Magnetic moments of GeCrO3 (P-1)

The starting structure is that of MnSnO3 (R-3), with Mn replaced by Cr, and Sn replaced by Ge.

VASP relaxed the atoms and the lattice in PBE+U, with PBE PAW potentials (O, Cr_pv, Ge_d), a 520 eV cutoff, Gaussian smearing of 0.05 eV, U = 3.7 eV on Cr d and 6×6×6 k-points along the computed cell's own vectors. r2SCAN was run once at that geometry, with no U, from the same starting spins. Its potential for Cr has the 3p shell in the core. The spins are collinear and spin–orbit coupling is left out, so no moment has an orbital part. An atom's moment is the part within a sphere round it, so the atoms' moments needn't add up to the cell's. In a test, such moments on V to Ni lay typically 0.2 to 0.4 μB from measured ordered moments. In a test, a search of spin orders like the one below ended with antiparallel spins for three in four known antiferromagnets, and with parallel ones for seven in eight ferromagnets.

Computing times, on virtual CPUs of a shared Intel Xeon server
Method | k-points | Work | Runs | Total CPU time
PBE+U (VASP) | 6×6×6 | 1 cell of 10 atoms, relaxed | 19 | 3.8 h
r2SCAN (VASP) | 6×6×6 | 1 cell of 10 atoms, fixed geometry | 1 | 39 min
A total includes any relaxation, mostly from another method's geometry, and further runs for band edges, spin states, other properties or references, whose cells and meshes can differ.

The PBE+U formation energy is against the pure elements, each relaxed by the same method but with no U on Cr. It includes the fitted corrections of Wang et al. (2021) that the Materials Project uses: −0.687 eV for each O and −1.999 eV for each Cr. In a test on known compounds, such values lay typically 0.05 eV per atom from measured enthalpies, and over 0.18 in one case of ten. It doesn't show whether the crystal is stable against other compounds.

Property | Method and value
Net spin moment of the 10-atom cell | PBE+U gives 0.00 μB, r2SCAN gives 0.00 μB
Formation energy | PBE+U gives −2.022 eV/atom
Volume | PBE+U gives 10.94 Å³ per atom

In PBE+U the state given has antiparallel spins that cancel, and a gap at the computed k-points. Its spins started with sizes of 4 μB on Cr. The crystal was first relaxed from a start with parallel spins, and two other patterns of signs were then tried at that geometry. The lower lay 33 meV per atom of Cr below the first state, so it was relaxed in its turn and was taken further. The first had parallel spins, with a net moment of 8.00 μB for this cell. An order that wasn't tried may lie lower. While the symmetry was kept, the lowest of these states had partly filled d levels and no gap. So it was relaxed again with no symmetry, which lets the d orbitals fill otherwise. That lowered it by 128 meV per atom, and gave the structure and values here. The orders weren't compared again. Any distortions of under 0.02 Å were then averaged out. The crystal started in the space group R-3 and ended in P-1. That change may belong to this one state at 0 K, and need not be seen in a sample.

The crystal is triclinic (P-1). Its 10-atom cell in extended XYZ format, in Å:
10
Lattice="2.6062 1.8312 5.1089 -2.3625 1.7938 4.9919 0.0895 -2.6565 4.7559" pbc="T T T"
O 1.162 -1.131 6.203
O -1.601 0.463 6.352
O 1.063 2.248 6.473
O -0.815 2.069 8.631
O -0.716 -1.31 8.362
O 1.948 0.475 8.482
Cr 0.099 0.39 5.232
Cr 0.248 0.548 9.603
Ge 0.059 0.12 2.312
Ge 0.288 0.818 12.523

Spin moments in μB, in the same order of atoms:
PBE+U: 0.00 −0.02 0.02 0.00 −0.02 0.02 3.71 −3.71 0.00 0.00
r2SCAN: 0.01 −0.02 0.03 −0.01 −0.03 0.02 3.64 −3.64 −0.01 0.01